Relaxed structures from a DFT study of S on C's site in C (Fd-3m)

They can include metastable forms and reference structures, such as a clean host or a free molecule. Learned potentials proposed many of the starting structures, and made any amorphous part.

A periodic cell (C127S, charge -1, net moment 1 μB), relaxed in DD-RSH-CAM:
128
Lattice="7.1195 -7.1195 0 7.1195 0 7.1195 0 -7.1195 7.1195" pbc="T T T"
C 3.105 -2.222 1.33
C 4.875 -3.966 1.351
C 1.374 -0.495 1.385
C 6.626 -5.557 1.557
C 7.558 -8.456 2.231
C 3.997 -4.88 2.238
C 2.214 -3.112 2.227
C 5.778 -6.615 2.277
C 6.678 -7.54 3.122
C 8.455 -5.761 3.141
C 3.105 -3.999 3.119
C 1.324 -2.227 3.123
C 4.884 -2.216 3.111
C 3.104 -0.435 3.117
C 4.875 -5.765 3.151
C 6.678 -3.956 3.162
C 7.558 -10.231 4.007
C 9.333 -8.451 4.007
C 5.786 -8.443 4.008
C 3.995 -6.664 4.016
C 7.564 -6.661 4.016
C 2.214 -4.891 4.006
C 5.775 -4.877 4.027
C 3.995 -3.111 4.007
C 6.675 -9.337 4.9
C 4.892 -7.557 4.9
C 8.455 -7.557 4.902
C 3.104 -5.787 4.897
C 6.672 -5.776 4.904
C 10.247 -5.784 4.905
C 1.324 -3.995 4.891
C 4.884 -4.006 4.903
C 8.46 -4.005 4.899
C 6.678 -2.267 4.852
C 3.105 -2.223 4.895
C 4.875 -0.457 4.863
C 7.557 -12.005 5.782
C 5.786 -10.228 5.794
C 9.334 -10.23 5.787
C 11.117 -8.462 5.776
C 4 -8.449 5.788
C 7.563 -8.447 5.791
C 2.215 -6.674 5.783
C 5.78 -6.668 5.79
C 9.351 -6.672 5.791
C 3.99 -4.895 5.791
C 7.565 -4.893 5.789
C 5.775 -3.131 5.773
C 6.626 -0.665 6.457
C 1.374 -5.728 6.629
C 6.678 -11.113 6.697
C 4.892 -9.337 6.68
C 8.456 -9.335 6.681
C 3.104 -7.56 6.678
C 6.673 -7.558 6.679
C 10.247 -7.561 6.677
C 4.887 -5.783 6.679
C 8.46 -5.782 6.678
C 12.058 -5.806 6.701
C 3.105 -4 6.684
C 6.672 -4.009 6.672
C 10.248 -4.01 6.679
C 4.875 -2.256 6.663
C 8.456 -2.247 6.656
C 12.897 -8.502 7.512
S 7.266 -13.79 7.567
C 5.778 -11.959 7.621
C 9.335 -12.004 7.57
C 3.995 -10.222 7.573
C 7.564 -10.219 7.577
C 11.115 -10.239 7.56
C 2.216 -8.457 7.564
C 5.78 -8.447 7.569
C 9.351 -8.447 7.566
C 3.991 -6.671 7.567
C 7.566 -6.671 7.567
C 11.143 -6.671 7.567
C 5.78 -4.895 7.564
C 9.351 -4.895 7.568
C 7.564 -3.122 7.557
C 12.058 -7.536 8.432
C 6.678 -2.229 8.436
C 8.456 -11.094 8.477
C 6.672 -9.332 8.462
C 10.248 -9.332 8.454
C 4.887 -7.559 8.455
C 8.46 -7.559 8.456
C 3.104 -5.782 8.455
C 6.673 -5.784 8.454
C 10.247 -5.781 8.457
C 4.892 -4.005 8.454
C 8.455 -4.006 8.452
C 11.119 -12.012 9.346
C 9.355 -10.216 9.348
C 12.905 -10.233 9.339
C 3.99 -8.447 9.342
C 7.565 -8.448 9.345
C 11.146 -8.438 9.335
C 5.78 -6.674 9.343
C 9.351 -6.669 9.343
C 7.564 -4.895 9.343
C 9.334 -13.787 9.351
C 7.566 -11.917 9.438
C 5.774 -10.211 9.361
C 10.241 -11.117 10.24
C 8.46 -9.337 10.234
C 12.024 -9.335 10.231
C 6.672 -7.566 10.229
C 10.248 -7.558 10.228
C 4.892 -5.784 10.233
C 8.455 -5.785 10.232
C 6.675 -4.005 10.233
C 11.115 -13.797 11.117
C 9.355 -12.01 11.139
C 12.905 -12.018 11.126
C 7.561 -10.231 11.126
C 11.135 -10.23 11.127
C 5.774 -8.465 11.107
C 9.355 -8.451 11.113
C 7.564 -6.681 11.117
C 12.024 -11.126 12.022
C 10.241 -9.344 12.014
C 8.456 -7.581 11.993
C 6.678 -5.801 12.011
C 7.566 -8.544 12.814
C 12.897 -13.846 12.856
C 11.146 -12.023 12.918
C 9.355 -10.245 12.905

A periodic cell (C127S, charge -2), relaxed in DD-RSH-CAM:
128
Lattice="7.1195 -7.1195 0 7.1195 0 7.1195 0 -7.1195 7.1195" pbc="T T T"
C 3.109 -2.225 1.327
C 4.87 -3.964 1.351
C 1.402 -0.504 1.384
C 6.612 -5.551 1.558
C 7.563 -8.449 2.223
C 3.995 -4.88 2.238
C 2.216 -3.112 2.226
C 5.778 -6.612 2.272
C 6.68 -7.536 3.11
C 8.454 -5.762 3.135
C 3.104 -4 3.118
C 1.327 -2.225 3.119
C 4.885 -2.216 3.111
C 3.104 -0.433 3.115
C 4.869 -5.762 3.152
C 6.676 -3.957 3.159
C 7.562 -10.23 4.007
C 5.788 -8.441 4.004
C 9.333 -8.45 4.006
C 3.995 -6.663 4.016
C 7.564 -6.66 4.011
C 2.214 -4.891 4.008
C 5.772 -4.877 4.025
C 3.994 -3.111 4.008
C 6.675 -9.337 4.899
C 4.893 -7.558 4.897
C 8.454 -7.557 4.899
C 3.104 -5.79 4.899
C 6.672 -5.777 4.902
C 10.247 -5.783 4.904
C 1.327 -3.997 4.895
C 4.885 -4.006 4.903
C 8.459 -4.004 4.899
C 6.677 -2.265 4.855
C 3.103 -2.222 4.896
C 4.87 -0.46 4.862
C 7.562 -12.011 5.792
C 5.789 -10.23 5.795
C 9.335 -10.229 5.788
C 11.114 -8.462 5.776
C 4.002 -8.45 5.787
C 7.564 -8.448 5.788
C 2.222 -6.669 5.787
C 5.781 -6.668 5.789
C 9.351 -6.672 5.788
C 3.991 -4.893 5.791
C 7.563 -4.893 5.787
C 5.772 -3.131 5.774
C 6.612 -0.67 6.456
C 1.398 -5.721 6.63
C 6.68 -11.121 6.7
C 4.894 -9.339 6.679
C 8.455 -9.336 6.681
C 3.109 -7.559 6.68
C 6.675 -7.558 6.678
C 10.245 -7.56 6.678
C 4.89 -5.781 6.678
C 8.46 -5.782 6.677
C 12.054 -5.807 6.702
C 3.108 -3.998 6.687
C 6.672 -4.008 6.672
C 10.247 -4.01 6.679
C 4.871 -2.257 6.663
C 8.454 -2.247 6.657
C 12.898 -8.499 7.512
S 7.232 -13.789 7.566
C 5.778 -11.962 7.622
C 9.344 -12.005 7.566
C 3.996 -10.224 7.574
C 7.564 -10.223 7.577
C 11.116 -10.237 7.559
C 2.225 -8.457 7.567
C 5.781 -8.448 7.569
C 9.351 -8.448 7.566
C 3.992 -6.671 7.567
C 7.565 -6.671 7.567
C 11.136 -6.671 7.567
C 5.781 -4.894 7.564
C 9.351 -4.894 7.568
C 7.564 -3.12 7.556
C 12.054 -7.534 8.431
C 6.68 -2.22 8.433
C 8.455 -11.095 8.476
C 6.672 -9.333 8.461
C 10.247 -9.332 8.455
C 4.89 -7.561 8.455
C 8.46 -7.56 8.456
C 3.108 -5.783 8.454
C 6.674 -5.784 8.455
C 10.245 -5.782 8.456
C 4.893 -4.002 8.454
C 8.455 -4.005 8.453
C 9.341 -13.794 9.346
C 11.122 -12.012 9.346
C 9.352 -10.217 9.348
C 12.909 -10.231 9.338
C 3.992 -8.448 9.342
C 7.564 -8.449 9.346
C 11.142 -8.438 9.335
C 5.781 -6.674 9.345
C 9.351 -6.669 9.345
C 7.564 -4.894 9.345
C 7.56 -11.919 9.434
C 5.772 -10.211 9.359
C 10.241 -11.118 10.238
C 8.459 -9.337 10.236
C 12.026 -9.335 10.229
C 6.672 -7.566 10.232
C 10.246 -7.559 10.229
C 4.893 -5.784 10.236
C 8.455 -5.784 10.235
C 6.675 -4.004 10.235
C 11.115 -13.799 11.118
C 9.351 -12.01 11.136
C 12.908 -12.02 11.129
C 7.557 -10.231 11.126
C 11.135 -10.231 11.126
C 5.771 -8.466 11.108
C 9.352 -8.45 11.117
C 7.563 -6.681 11.122
C 12.025 -11.127 12.023
C 10.241 -9.343 12.014
C 8.453 -7.58 11.998
C 6.681 -5.805 12.023
C 7.56 -8.542 12.819
C 12.897 -13.848 12.861
C 11.142 -12.023 12.917
C 9.353 -10.244 12.906

A periodic cell (C127S, charge +1, net moment 1 μB), relaxed in HSE06:
128
Lattice="7.1195 -7.1195 0 7.1195 0 7.1195 0 -7.1195 7.1195" pbc="T T T"
C 4.889 -3.986 1.346
C 3.12 -2.235 1.338
C 1.382 -0.53 1.42
C 6.633 -5.634 1.492
C 4.005 -4.894 2.231
C 2.225 -3.124 2.228
C 7.558 -8.488 2.258
C 5.776 -6.658 2.265
C 6.68 -7.563 3.134
C 4.889 -5.779 3.139
C 8.46 -5.777 3.141
C 3.118 -4.008 3.118
C 6.683 -3.976 3.149
C 1.338 -2.243 3.132
C 4.894 -2.225 3.114
C 3.12 -0.45 3.124
C 7.563 -10.238 4.007
C 5.785 -8.457 4.012
C 9.344 -8.459 4.013
C 4.005 -6.676 4.011
C 7.568 -6.674 4.021
C 2.225 -4.897 4.001
C 5.787 -4.89 4.021
C 4.006 -3.118 4.007
C 6.679 -9.345 4.9
C 4.898 -7.566 4.901
C 8.461 -7.567 4.904
C 3.12 -5.787 4.89
C 6.678 -5.786 4.905
C 10.248 -5.79 4.904
C 1.339 -3.994 4.882
C 4.894 -4.011 4.9
C 8.463 -4.012 4.9
C 6.683 -2.261 4.865
C 3.118 -2.229 4.896
C 4.889 -0.458 4.875
C 7.558 -11.987 5.756
C 5.786 -10.233 5.788
C 9.345 -10.232 5.785
C 4.005 -8.459 5.786
C 7.567 -8.455 5.79
C 11.124 -8.462 5.783
C 2.231 -6.682 5.765
C 5.785 -6.678 5.791
C 9.352 -6.678 5.791
C 4.004 -4.9 5.788
C 7.57 -4.902 5.79
C 5.787 -3.132 5.779
C 6.633 -0.603 6.522
C 1.382 -5.706 6.594
C 6.681 -11.111 6.682
C 4.898 -9.344 6.678
C 8.461 -9.341 6.678
C 3.116 -7.567 6.678
C 6.679 -7.566 6.679
C 10.246 -7.568 6.677
C 4.896 -5.789 6.678
C 8.463 -5.79 6.679
C 12.04 -5.799 6.688
C 3.12 -4.002 6.676
C 6.678 -4.017 6.675
C 10.248 -4.015 6.679
C 4.889 -2.251 6.668
C 8.46 -2.252 6.665
C 12.896 -8.496 7.546
S 7.477 -13.798 7.566
C 5.776 -11.979 7.588
C 9.351 -11.996 7.571
C 4.005 -10.233 7.569
C 7.568 -10.224 7.571
C 11.124 -10.242 7.565
C 2.231 -8.479 7.563
C 5.785 -8.454 7.567
C 9.352 -8.454 7.567
C 4.002 -6.678 7.567
C 7.568 -6.678 7.567
C 11.137 -6.678 7.567
C 5.785 -4.902 7.566
C 9.352 -4.902 7.567
C 7.568 -3.132 7.563
C 12.04 -7.557 8.446
C 8.46 -11.104 8.468
C 6.678 -9.34 8.459
C 10.248 -9.341 8.454
C 4.896 -7.567 8.456
C 8.463 -7.566 8.454
C 3.116 -5.789 8.456
C 6.679 -5.79 8.455
C 10.246 -5.788 8.457
C 4.898 -4.012 8.455
C 8.461 -4.015 8.455
C 6.68 -2.245 8.452
C 11.124 -12.017 9.348
C 9.356 -10.226 9.348
C 12.905 -10.243 9.346
C 4.004 -8.456 9.345
C 7.57 -8.454 9.343
C 11.141 -8.453 9.341
C 5.785 -6.678 9.343
C 9.352 -6.678 9.343
C 7.567 -4.902 9.343
C 9.35 -13.794 9.368
C 7.574 -11.952 9.412
C 5.787 -10.224 9.355
C 10.241 -11.126 10.239
C 8.463 -9.345 10.233
C 12.023 -9.347 10.236
C 6.678 -7.57 10.228
C 10.248 -7.566 10.23
C 4.898 -5.79 10.233
C 8.461 -5.79 10.229
C 6.679 -4.012 10.233
C 11.124 -13.799 11.122
C 9.356 -12.016 11.138
C 12.905 -12.019 11.121
C 7.569 -10.238 11.126
C 11.131 -10.238 11.126
C 5.787 -8.466 11.113
C 9.356 -8.459 11.114
C 7.568 -6.682 11.113
C 12.023 -11.129 12.017
C 10.241 -9.35 12.014
C 8.46 -7.58 11.992
C 6.681 -5.793 11.999
C 7.574 -8.524 12.84
C 12.896 -13.818 12.868
C 11.141 -12.023 12.912
C 9.356 -10.25 12.905

A periodic cell (C127S, charge +1, net moment 1 μB), relaxed in DD-RSH-CAM:
128
Lattice="7.1195 -7.1195 0 7.1195 0 7.1195 0 -7.1195 7.1195" pbc="T T T"
C 4.888 -3.986 1.346
C 3.12 -2.235 1.338
C 1.383 -0.527 1.416
C 6.633 -5.631 1.495
C 4.005 -4.894 2.232
C 2.225 -3.124 2.228
C 7.558 -8.487 2.256
C 5.777 -6.656 2.266
C 6.68 -7.562 3.133
C 4.889 -5.779 3.139
C 8.46 -5.776 3.141
C 3.118 -4.007 3.118
C 1.338 -2.243 3.131
C 4.895 -2.225 3.114
C 3.121 -0.449 3.124
C 6.683 -3.975 3.15
C 7.563 -10.238 4.007
C 5.786 -8.457 4.012
C 9.345 -8.459 4.012
C 4.005 -6.676 4.012
C 7.569 -6.674 4.021
C 2.225 -4.897 4.002
C 5.787 -4.89 4.021
C 4.006 -3.118 4.007
C 6.679 -9.345 4.9
C 4.898 -7.567 4.901
C 8.461 -7.567 4.904
C 3.12 -5.787 4.89
C 6.678 -5.786 4.905
C 10.248 -5.79 4.903
C 1.338 -3.994 4.883
C 4.895 -4.011 4.9
C 8.463 -4.012 4.901
C 6.683 -2.262 4.864
C 3.118 -2.229 4.896
C 4.888 -0.458 4.875
C 7.558 -11.988 5.757
C 5.786 -10.233 5.788
C 9.345 -10.233 5.786
C 4.005 -8.459 5.786
C 7.567 -8.455 5.79
C 11.124 -8.462 5.782
C 2.232 -6.683 5.766
C 5.785 -6.677 5.79
C 9.353 -6.678 5.79
C 4.005 -4.9 5.788
C 7.571 -4.902 5.791
C 5.787 -3.132 5.779
C 6.632 -0.606 6.519
C 1.383 -5.709 6.598
C 6.681 -11.111 6.683
C 4.898 -9.344 6.678
C 8.461 -9.341 6.678
C 3.115 -7.568 6.677
C 6.678 -7.566 6.679
C 10.245 -7.568 6.677
C 4.896 -5.79 6.678
C 8.464 -5.791 6.679
C 12.039 -5.799 6.688
C 3.12 -4.002 6.676
C 6.679 -4.017 6.674
C 10.248 -4.015 6.679
C 4.888 -2.251 6.668
C 8.46 -2.252 6.664
C 12.896 -8.497 7.545
S 7.469 -13.798 7.567
C 5.777 -11.979 7.589
C 9.351 -11.997 7.572
C 4.005 -10.233 7.569
C 7.569 -10.224 7.571
C 11.125 -10.243 7.565
C 2.232 -8.478 7.562
C 5.785 -8.454 7.567
C 9.353 -8.454 7.567
C 4.002 -6.678 7.567
C 7.568 -6.678 7.566
C 11.138 -6.678 7.567
C 5.786 -4.902 7.566
C 9.353 -4.902 7.567
C 7.569 -3.132 7.562
C 12.039 -7.557 8.446
C 8.46 -11.104 8.469
C 6.678 -9.339 8.459
C 10.248 -9.342 8.454
C 4.896 -7.567 8.455
C 8.463 -7.565 8.454
C 3.115 -5.788 8.456
C 6.678 -5.79 8.455
C 10.246 -5.788 8.457
C 4.898 -4.012 8.455
C 8.461 -4.015 8.455
C 6.68 -2.245 8.451
C 11.125 -12.017 9.348
C 9.356 -10.226 9.348
C 12.905 -10.243 9.345
C 4.004 -8.456 9.345
C 7.571 -8.454 9.343
C 11.142 -8.453 9.341
C 5.786 -6.679 9.343
C 9.353 -6.678 9.343
C 7.567 -4.902 9.343
C 9.351 -13.793 9.367
C 7.573 -11.95 9.414
C 5.787 -10.224 9.355
C 10.24 -11.126 10.239
C 8.462 -9.345 10.233
C 12.023 -9.347 10.236
C 6.678 -7.571 10.228
C 10.248 -7.566 10.23
C 4.898 -5.79 10.232
C 8.461 -5.789 10.23
C 6.679 -4.012 10.233
C 11.125 -13.799 11.122
C 9.356 -12.016 11.139
C 12.906 -12.019 11.122
C 7.57 -10.238 11.127
C 11.131 -10.238 11.126
C 5.787 -8.466 11.113
C 9.356 -8.459 11.114
C 7.569 -6.683 11.113
C 12.023 -11.128 12.017
C 10.241 -9.35 12.014
C 8.46 -7.581 11.993
C 6.681 -5.794 12
C 7.573 -8.525 12.839
C 12.896 -13.819 12.867
C 11.142 -12.023 12.911
C 9.357 -10.25 12.905
